Relaxed structures: LaPdSn

In LaPdSn, one La atom in 8 was replaced by Zr, Ba or Nd. All runs used one cell of 24 atoms, in which the atoms and the lattice relaxed.

Zr substituting for La in LaPdSn (Pnma), 1 in 8, relaxed in r2SCAN:
24
Lattice="-7.6424 4.7531 -0.0001 7.6424 4.7531 0.0001 -0.0002 -4.7531 -7.9473" pbc="T T T"
Pd -5.309 1.188 -7.302
Sn -2.304 1.188 -7.273
Pd 2.316 1.188 -7.319
Sn 5.225 1.188 -7.312
La -0.083 -1.283 -6.305
La -0.083 3.66 -6.305
La -3.901 3.539 -5.564
La 3.741 3.591 -5.564
Sn 1.363 1.188 -4.74
Pd -1.659 1.188 -4.57
Pd 5.942 1.188 -4.6
Sn -5.922 1.188 -4.548
Pd 1.487 3.524 -3.328
Pd -6.155 3.605 -3.328
Sn -1.471 3.511 -3.239
Sn 6.172 3.619 -3.239
La 3.901 1.188 -2.387
Zr -3.632 1.188 -2.24
La 0.113 5.941 -1.675
La 0.155 1.188 -1.602
Sn -5.198 3.49 -0.762
Sn 2.445 3.64 -0.762
Pd -2.394 3.535 -0.702
Pd 5.249 3.595 -0.702

Zr substituting for La in LaPdSn (Pnma), 1 in 8, relaxed in PBEsol:
24
Lattice="-7.5002 4.7126 -0.0037 7.5002 4.7126 0.0037 -0.0039 -4.7126 -7.8446" pbc="T T T"
Pd -5.213 1.178 -7.208
Sn -2.32 1.178 -7.174
Pd 2.248 1.178 -7.204
Sn 5.085 1.178 -7.192
La -0.101 -1.239 -6.291
La -0.101 3.595 -6.291
La -3.857 3.506 -5.455
La 3.643 3.563 -5.451
Sn 1.283 1.178 -4.655
Pd 5.99 1.178 -4.561
Sn -5.962 1.178 -4.532
Pd -1.664 1.178 -4.502
Pd 1.484 3.507 -3.276
Pd -6.016 3.562 -3.28
Sn -1.408 3.491 -3.211
Sn 6.092 3.577 -3.207
La 3.843 1.178 -2.385
Zr -3.571 1.178 -2.25
La 0.118 5.891 -1.601
La 0.146 1.178 -1.542
Sn -5.073 3.467 -0.747
Pd -2.309 3.507 -0.69
Sn 2.427 3.602 -0.744
Pd 5.192 3.562 -0.686

Zr substituting for La in LaPdSn (Pnma), 1 in 8, relaxed in HSE06:
24
Lattice="-7.5992 4.7443 -0.0029 7.5992 4.7443 0.0029 -0.003 -4.7443 -7.9595" pbc="T T T"
Pd -5.271 1.186 -7.317
Sn -2.315 1.186 -7.288
Pd 2.289 1.186 -7.327
Sn 5.176 1.186 -7.315
La -0.087 -1.264 -6.323
La -0.087 3.636 -6.323
La -3.884 3.53 -5.575
La 3.715 3.587 -5.572
Sn 1.353 1.186 -4.732
Sn -5.934 1.186 -4.574
Pd -1.626 1.186 -4.592
Pd 5.979 1.186 -4.611
Pd 1.487 3.524 -3.331
Pd -6.113 3.592 -3.334
Sn -1.473 3.496 -3.25
Sn 6.126 3.621 -3.247
La 3.878 1.186 -2.39
Zr -3.648 1.186 -2.217
La 0.105 5.93 -1.681
La 0.136 1.186 -1.602
Sn -5.161 3.485 -0.762
Sn 2.438 3.631 -0.759
Pd -2.36 3.529 -0.699
Pd 5.24 3.587 -0.696

Ba substituting for La in LaPdSn (Pnma), 1 in 8, relaxed in r2SCAN:
24
Lattice="-7.7857 4.8132 -0.0075 7.7857 4.8132 0.0075 -0.0079 -4.8132 -7.9725" pbc="T T T"
Pd -5.462 1.203 -7.28
Pd 2.351 1.203 -7.284
Sn 5.322 1.203 -7.26
Sn -2.503 1.203 -7.221
La -0.152 -1.168 -6.403
La -0.152 3.575 -6.403
La -4.058 3.64 -5.615
La 3.728 3.58 -5.607
Sn -6.49 1.203 -4.721
Pd -1.344 1.203 -4.698
Sn 1.495 1.203 -4.654
Pd 6.21 1.203 -4.66
Pd -6.306 3.605 -3.327
Pd 1.479 3.615 -3.32
Sn 6.384 3.554 -3.294
Sn -1.402 3.665 -3.302
Ba -3.77 1.203 -2.515
La 4.05 1.203 -2.322
La 0.088 1.203 -1.593
La 0.16 6.017 -1.531
Sn -5.369 3.639 -0.703
Sn 2.416 3.581 -0.695
Pd -2.277 3.637 -0.635
Pd 5.508 3.583 -0.627

Ba substituting for La in LaPdSn (Pnma), 1 in 8, relaxed in PBEsol:
24
Lattice="-7.6511 4.7581 -0.0076 7.6511 4.7581 0.0076 -0.0079 -4.7581 -7.8717" pbc="T T T"
Pd -5.371 1.19 -7.176
Pd 2.304 1.19 -7.184
Sn 5.188 1.19 -7.184
Sn -2.494 1.19 -7.148
La -0.157 -1.159 -6.351
La -0.157 3.538 -6.351
La 3.663 3.548 -5.481
La -3.988 3.589 -5.489
Sn -6.406 1.19 -4.654
Pd -1.359 1.19 -4.651
Sn 1.433 1.19 -4.601
Pd 6.073 1.19 -4.612
Sn 6.304 3.523 -3.252
Pd -6.17 3.569 -3.267
Sn -1.347 3.614 -3.26
Pd 1.482 3.568 -3.26
Ba -3.699 1.19 -2.517
La 3.984 1.19 -2.35
La 0.105 1.19 -1.544
La 0.172 5.948 -1.488
Sn 2.434 3.544 -0.673
Sn -5.217 3.593 -0.68
Pd 5.39 3.543 -0.64
Pd -2.261 3.594 -0.648

Ba substituting for La in LaPdSn (Pnma), 1 in 8, relaxed in HSE06:
24
Lattice="-7.7327 4.8039 -0.0189 7.7327 4.8039 0.0189 -0.0194 -4.8039 -8.0079" pbc="T T T"
Pd -5.453 1.201 -7.317
Sn -2.5 1.201 -7.267
Pd 2.32 1.201 -7.311
Sn 5.275 1.201 -7.29
La -0.147 -1.16 -6.424
La -0.147 3.562 -6.424
La -4.03 3.63 -5.657
La 3.702 3.576 -5.638
Sn -6.476 1.201 -4.738
Pd -1.355 1.201 -4.719
Sn 1.483 1.201 -4.661
Pd 6.141 1.201 -4.676
Sn 6.346 3.535 -3.31
Pd -6.258 3.596 -3.347
Pd 1.475 3.61 -3.328
Sn -1.387 3.671 -3.329
Ba -3.741 1.201 -2.534
La 4.005 1.201 -2.308
La 0.073 1.201 -1.605
La 0.15 6.005 -1.533
Sn -5.327 3.629 -0.707
Sn 2.406 3.577 -0.688
Pd -2.261 3.622 -0.65
Pd 5.472 3.584 -0.631
